Relaxed structures: Cr4Ni

In Cr4Ni, a fraction x of the Ni atoms was replaced by Pd. Every composition used one cell of 10 atoms with 2 of these sites, and the atoms and the lattice relaxed.

Cr4Ni (Fmmm), relaxed in PBEsol:
{"group": "Fmmm", "cell": {"a": 2.862, "b": 3.873, "c": 19.809}, "sites": [["Cr", "8i", 0, 0, 0.1992], ["Cr", "8i", 0, 0, 0.4013], ["Ni", "4a", 0, 0, 0]]}

Cr4Ni (Fmmm), relaxed in HSE06:
{"group": "Fmmm", "cell": {"a": 2.854, "b": 3.881, "c": 19.773}, "sites": [["Cr", "8i", 0, 0, 0.199], ["Cr", "8i", 0, 0, 0.4012], ["Ni", "4a", 0, 0, 0]]}

Cr4Ni (Fmmm), relaxed in HSEsol:
{"group": "Fmmm", "cell": {"a": 2.834, "b": 3.842, "c": 19.614}, "sites": [["Cr", "8i", 0, 0, 0.199], ["Cr", "8i", 0, 0, 0.4014], ["Ni", "4a", 0, 0, 0]]}

Cr4Pd (Fmmm), relaxed in HSE06:
{"group": "Fmmm", "cell": {"a": 2.876, "b": 4.134, "c": 20.143}, "sites": [["Cr", "8i", 0, 0, 0.2002], ["Cr", "8i", 0, 0, 0.3916], ["Pd", "4a", 0, 0, 0]]}

Cr4Pd (Fmmm), relaxed in HSEsol:
{"group": "Fmmm", "cell": {"a": 2.852, "b": 4.098, "c": 19.974}, "sites": [["Cr", "8i", 0, 0, 0.2004], ["Cr", "8i", 0, 0, 0.3917], ["Pd", "4a", 0, 0, 0]]}
